Relaxed structures: ZnAu

One point defect at a time was put into ZnAu: Zn vacancy; Au vacancy; Zn-on-Au antisite. The perfect cell has 32 atoms. Its lattice was held, and the atoms relaxed.

ZnAu (Pm-3m), relaxed in r2SCAN (VASP):
{"group": "Pm-3m", "cell": {"a": 3.151}, "sites": [["Au", "1a", 0, 0, 0], ["Zn", "1b", 0.5, 0.5, 0.5]]}

A neutral Zn vacancy in ZnAu (Pm-3m), 32-atom cell, relaxed in r2SCAN (VASP):
{"group": "Fm-3m", "cell": {"a": 12.606}, "sites": [["Au", "32f", 0.123, 0.123, 0.377], ["Au", "32f", 0.1249, 0.1249, 0.1249], ["Zn", "4a", 0, 0, 0], ["Zn", "8c", 0.25, 0.25, 0.25], ["Zn", "24d", 0, 0.25, 0.25], ["Zn", "24e", 0, 0, 0.2529]]}

A neutral Zn vacancy in ZnAu (Pm-3m), 32-atom cell, relaxed in PBEsol (VASP):
{"group": "Fm-3m", "cell": {"a": 12.518}, "sites": [["Au", "32f", 0.1225, 0.1225, 0.3775], ["Au", "32f", 0.1251, 0.1251, 0.1251], ["Zn", "4a", 0, 0, 0], ["Zn", "8c", 0.25, 0.25, 0.25], ["Zn", "24d", 0, 0.25, 0.25], ["Zn", "24e", 0, 0, 0.2519]]}

A neutral Au vacancy in ZnAu (Pm-3m), 32-atom cell, relaxed in r2SCAN (VASP):
{"group": "Fm-3m", "cell": {"a": 12.606}, "sites": [["Au", "4b", 0, 0, 0.5], ["Au", "8c", 0.25, 0.25, 0.25], ["Au", "24d", 0, 0.25, 0.25], ["Au", "24e", 0, 0, 0.2451], ["Zn", "32f", 0.1214, 0.1214, 0.1214], ["Zn", "32f", 0.1242, 0.1242, 0.3757]]}

A neutral Au vacancy in ZnAu (Pm-3m), 32-atom cell, relaxed in PBEsol (VASP):
{"group": "Fm-3m", "cell": {"a": 12.518}, "sites": [["Au", "4b", 0, 0, 0.5], ["Au", "8c", 0.25, 0.25, 0.25], ["Au", "24d", 0, 0.25, 0.25], ["Au", "24e", 0, 0, 0.2471], ["Zn", "32f", 0.1209, 0.1209, 0.1209], ["Zn", "32f", 0.1248, 0.1248, 0.3752]]}

A neutral Zn-on-Au antisite in ZnAu (Pm-3m), 32-atom cell, relaxed in r2SCAN (VASP):
{"group": "Fm-3m", "cell": {"a": 12.606}, "sites": [["Au", "4b", 0, 0, 0.5], ["Au", "8c", 0.25, 0.25, 0.25], ["Au", "24d", 0, 0.25, 0.25], ["Au", "24e", 0, 0, 0.2431], ["Zn", "4a", 0, 0, 0], ["Zn", "32f", 0.1236, 0.1236, 0.3764], ["Zn", "32f", 0.1263, 0.1263, 0.1263]]}

A neutral Zn-on-Au antisite in ZnAu (Pm-3m), 32-atom cell, relaxed in PBEsol (VASP):
{"group": "Fm-3m", "cell": {"a": 12.518}, "sites": [["Au", "4b", 0, 0, 0.5], ["Au", "8c", 0.25, 0.25, 0.25], ["Au", "24d", 0, 0.25, 0.25], ["Au", "24e", 0, 0, 0.2446], ["Zn", "4a", 0, 0, 0], ["Zn", "32f", 0.124, 0.124, 0.376], ["Zn", "32f", 0.1259, 0.1259, 0.1259]]}
